Relaxed structures: Mg2CdSc6Zn3

In Mg2CdSc6Zn3, every Zn atom was replaced by Ga or Hg. Each began in the structure of Mg2CdSc6Zn3, and the atoms and the lattice relaxed within its symmetry.

Mg2CdSc6Zn3 (Cmmm), relaxed in r2SCAN:
{"group": "Cmmm", "cell": {"a": 4.805, "b": 14.41, "c": 7.12}, "sites": [["Cd", "2b", 0, 0.5, 0], ["Mg", "4i", 0, 0.1679, 0], ["Sc", "4k", 0, 0, 0.2754], ["Sc", "8n", 0, 0.3342, 0.275], ["Zn", "2c", 0, 0.5, 0.5], ["Zn", "4j", 0, 0.168, 0.5]]}

Mg2CdSc6Zn3 (Cmmm), relaxed in PBEsol:
{"group": "Cmmm", "cell": {"a": 4.739, "b": 14.212, "c": 7.118}, "sites": [["Cd", "2b", 0, 0.5, 0], ["Mg", "4i", 0, 0.1668, 0], ["Sc", "4k", 0, 0, 0.2767], ["Sc", "8n", 0, 0.3342, 0.2763], ["Zn", "2c", 0, 0.5, 0.5], ["Zn", "4j", 0, 0.168, 0.5]]}

Mg2CdSc6Zn3 (Cmmm), relaxed in HSE06:
{"group": "Cmmm", "cell": {"a": 4.842, "b": 14.521, "c": 7.096}, "sites": [["Cd", "2b", 0, 0.5, 0], ["Mg", "4i", 0, 0.1682, 0], ["Sc", "4k", 0, 0, 0.2731], ["Sc", "8n", 0, 0.3338, 0.2724], ["Zn", "2c", 0, 0.5, 0.5], ["Zn", "4j", 0, 0.1679, 0.5]]}

Mg2CdSc6Ga3 (Cmmm), relaxed in PBEsol:
{"group": "Cmmm", "cell": {"a": 4.794, "b": 14.385, "c": 6.922}, "sites": [["Cd", "2b", 0, 0.5, 0], ["Ga", "2c", 0, 0.5, 0.5], ["Ga", "4j", 0, 0.1671, 0.5], ["Mg", "4i", 0, 0.1684, 0], ["Sc", "4k", 0, 0, 0.2687], ["Sc", "8n", 0, 0.334, 0.2681]]}

Mg2CdSc6Ga3 (Cmmm), relaxed in HSE06:
{"group": "Cmmm", "cell": {"a": 4.868, "b": 14.597, "c": 6.935}, "sites": [["Cd", "2b", 0, 0.5, 0], ["Ga", "2c", 0, 0.5, 0.5], ["Ga", "4j", 0, 0.167, 0.5], ["Mg", "4i", 0, 0.1688, 0], ["Sc", "4k", 0, 0, 0.2673], ["Sc", "8n", 0, 0.3335, 0.266]]}

Mg2CdSc6Hg3 (Cmmm), relaxed in PBEsol:
{"group": "Cmmm", "cell": {"a": 4.994, "b": 15.005, "c": 6.813}, "sites": [["Cd", "2b", 0, 0.5, 0], ["Hg", "2c", 0, 0.5, 0.5], ["Hg", "4j", 0, 0.1683, 0.5], ["Mg", "4i", 0, 0.1698, 0], ["Sc", "4k", 0, 0, 0.2545], ["Sc", "8n", 0, 0.3349, 0.2549]]}

Mg2CdSc6Hg3 (Cmmm), relaxed in HSE06:
{"group": "Cmmm", "cell": {"a": 5.055, "b": 15.184, "c": 6.863}, "sites": [["Cd", "2b", 0, 0.5, 0], ["Hg", "2c", 0, 0.5, 0.5], ["Hg", "4j", 0, 0.1683, 0.5], ["Mg", "4i", 0, 0.1698, 0], ["Sc", "4k", 0, 0, 0.2545], ["Sc", "8n", 0, 0.3348, 0.2546]]}

Mg2CdSc6Hg3 (Cmmm), held on the lattice of Mg2CdSc6Zn3, relaxed in r2SCAN:
{"group": "Cmmm", "cell": {"a": 4.805, "b": 14.409, "c": 7.119}, "sites": [["Cd", "2b", 0, 0.5, 0], ["Hg", "2c", 0, 0.5, 0.5], ["Hg", "4j", 0, 0.168, 0.5], ["Mg", "4i", 0, 0.1689, 0], ["Sc", "4k", 0, 0, 0.2545], ["Sc", "8n", 0, 0.3342, 0.2534]]}

Mg2CdSc6Hg3 (Cmmm), held on the lattice of Mg2CdSc6Zn3, relaxed in PBEsol:
{"group": "Cmmm", "cell": {"a": 4.739, "b": 14.212, "c": 7.118}, "sites": [["Cd", "2b", 0, 0.5, 0], ["Hg", "2c", 0, 0.5, 0.5], ["Hg", "4j", 0, 0.1681, 0.5], ["Mg", "4i", 0, 0.1682, 0], ["Sc", "4k", 0, 0, 0.2543], ["Sc", "8n", 0, 0.334, 0.2525]]}

Mg2CdSc6Hg3 (Cmmm), held on the lattice of Mg2CdSc6Zn3, relaxed in HSE06:
{"group": "Cmmm", "cell": {"a": 4.841, "b": 14.517, "c": 7.1}, "sites": [["Cd", "2b", 0, 0.5, 0], ["Hg", "2c", 0, 0.5, 0.5], ["Hg", "4j", 0, 0.1679, 0.5], ["Mg", "4i", 0, 0.1688, 0], ["Sc", "4k", 0, 0, 0.2551], ["Sc", "8n", 0, 0.3339, 0.2532]]}
